Relaxed structures: HfNbCN

In HfNbCN, every Hf atom was replaced by V, Ru or W. Each began in the structure of HfNbCN, and the atoms and the lattice relaxed within its symmetry.

WNbCN (P-6m2), relaxed in PBEsol (Quantum ESPRESSO):
{"group": "P-6m2", "cell": {"a": 3.592, "c": 4.323}, "sites": [["C", "1f", "2/3", "1/3", 0.5], ["N", "1c", "1/3", "2/3", 0], ["Nb", "1e", "2/3", "1/3", 0], ["W", "1d", "1/3", "2/3", 0.5]]}

WNbCN (P-6m2), held on the lattice of HfNbCN, relaxed in PBEsol (Quantum ESPRESSO):
{"group": "P-6m2", "cell": {"a": 3.715, "c": 4.427}, "sites": [["C", "1f", "2/3", "1/3", 0.5], ["N", "1c", "1/3", "2/3", 0], ["Nb", "1e", "2/3", "1/3", 0], ["W", "1d", "1/3", "2/3", 0.5]]}
